Relaxed structures: TiWN2

A uniaxial stress strained TiWN2 along [1-100]. Positive strain is tensile. Indices refer to the conventional cell of the ordered crystal (P3m1). The atoms and the rest of the lattice relaxed, so that the only stress is the imposed one.

TiWN2 (P3m1), relaxed in PBEsol (VASP):
{"group": "P3m1", "cell": {"a": 3.051, "c": 11.642}, "sites": [["N", "1b", "1/3", "2/3", 0.0219], ["N", "1b", "1/3", "2/3", 0.4969], ["N", "1c", "2/3", "1/3", 0.2608], ["N", "1c", "2/3", "1/3", 0.7602], ["Ti", "1b", "1/3", "2/3", 0.1893], ["Ti", "1c", "2/3", "1/3", 0.429], ["W", "1b", "1/3", "2/3", 0.6654], ["W", "1c", "2/3", "1/3", 0.9265]]}

TiWN2 (P3m1), -0.8% uniaxial strain along [1-100], relaxed in PBEsol (VASP):
{"group": "Cm", "cell": {"a": 5.242, "b": 3.062, "c": 11.664, "beta": 90.43}, "sites": [["N", "2a", 0.1658, 0.5, 0.2397], ["N", "2a", 0.1757, 0.5, 0.739], ["N", "2a", 0.3236, 0, 0.9779], ["N", "2a", 0.3326, 0, 0.5029], ["Ti", "2a", 0.1689, 0.5, 0.5713], ["Ti", "2a", 0.3398, 0, 0.8109], ["W", "2a", 0.1617, 0.5, 0.0735], ["W", "2a", 0.332, 0, 0.3347]]}

TiWN2 (P3m1), +0.8% uniaxial strain along [1-100], relaxed in PBEsol (VASP):
{"group": "Cm", "cell": {"a": 5.326, "b": 3.039, "c": 11.623, "beta": 90.2}, "sites": [["N", "2a", 0.1613, 0.5, 0.9783], ["N", "2a", 0.1651, 0.5, 0.5033], ["N", "2a", 0.3346, 0, 0.2399], ["N", "2a", 0.3378, 0, 0.7393], ["Ti", "2a", 0.1687, 0.5, 0.8105], ["Ti", "2a", 0.3341, 0, 0.5708], ["W", "2a", 0.1662, 0.5, 0.3345], ["W", "2a", 0.3321, 0, 0.0734]]}

TiWN2 (P3m1), +1.6% uniaxial strain along [1-100], relaxed in PBEsol (VASP):
{"group": "Cm", "cell": {"a": 5.369, "b": 3.026, "c": 11.601, "beta": 90.28}, "sites": [["N", "2a", 0.158, 0.5, 0.9785], ["N", "2a", 0.1631, 0.5, 0.5035], ["N", "2a", 0.3371, 0, 0.24], ["N", "2a", 0.34, 0, 0.7394], ["Ti", "2a", 0.1688, 0.5, 0.8104], ["Ti", "2a", 0.3342, 0, 0.5706], ["W", "2a", 0.1663, 0.5, 0.3343], ["W", "2a", 0.3325, 0, 0.0732]]}

TiWN2 (P3m1), +1.6% uniaxial strain along [1-100], other dimensions held, relaxed in PBEsol (VASP):
{"group": "Cm", "cell": {"a": 5.369, "b": 3.051, "c": 11.643, "beta": 90.0}, "sites": [["N", "2a", 0.1624, 0.5, 0.9789], ["N", "2a", 0.164, 0.5, 0.5033], ["N", "2a", 0.3365, 0, 0.24], ["N", "2a", 0.3369, 0, 0.7395], ["Ti", "2a", 0.1668, 0.5, 0.8104], ["Ti", "2a", 0.3332, 0, 0.5703], ["W", "2a", 0.1666, 0.5, 0.3342], ["W", "2a", 0.3336, 0, 0.0734]]}
